Relaxed structures: Zr3Ti3GeSi2

In Zr3Ti3GeSi2, a fraction x of the Ti atoms was replaced by Hf. Every composition used one cell of 9 atoms with 3 of these sites, and the atoms and the lattice relaxed.

Zr3Ti3GeSi2 (P-62m), relaxed in PBEsol (Quantum ESPRESSO):
{"group": "P-62m", "cell": {"a": 7.02, "c": 3.653}, "sites": [["Ge", "1a", 0, 0, 0], ["Si", "2d", "1/3", "2/3", 0.5], ["Ti", "3g", 0, 0.7455, 0.5], ["Zr", "3f", 0, 0.4078, 0]]}

Zr3HfTi2GeSi2 (Amm2), relaxed in PBEsol (Quantum ESPRESSO):
{"group": "Amm2", "cell": {"a": 3.679, "b": 12.245, "c": 7.156}, "sites": [["Ge", "2a", 0, 0, 0.0121], ["Hf", "2b", 0.5, 0, 0.7452], ["Si", "4e", 0.5, 0.1689, 0.4955], ["Ti", "4e", 0.5, 0.1284, 0.1289], ["Zr", "2a", 0, 0, 0.4037], ["Zr", "4d", 0, 0.2052, 0.7951]]}

Zr3Hf2TiGeSi2 (Amm2), relaxed in PBEsol (Quantum ESPRESSO):
{"group": "Amm2", "cell": {"a": 3.701, "b": 12.541, "c": 7.166}, "sites": [["Ge", "2a", 0, 0, 0.0147], ["Hf", "4e", 0.5, 0.1284, 0.8711], ["Si", "4e", 0.5, 0.1647, 0.4948], ["Ti", "2b", 0.5, 0, 0.2602], ["Zr", "2a", 0, 0, 0.5872], ["Zr", "4d", 0, 0.2025, 0.203]]}

Zr3Hf3GeSi2 (P-62m), relaxed in r2SCAN (VASP):
{"group": "P-62m", "cell": {"a": 7.331, "c": 3.761}, "sites": [["Ge", "1a", 0, 0, 0], ["Hf", "3g", 0, 0.7416, 0.5], ["Si", "2d", "1/3", "2/3", 0.5], ["Zr", "3f", 0, 0.4068, 0]]}

Zr3Hf3GeSi2 (P-62m), relaxed in PBEsol (Quantum ESPRESSO):
{"group": "P-62m", "cell": {"a": 7.291, "c": 3.725}, "sites": [["Ge", "1a", 0, 0, 0], ["Hf", "3g", 0, 0.7402, 0.5], ["Si", "2d", "1/3", "2/3", 0.5], ["Zr", "3f", 0, 0.4064, 0]]}
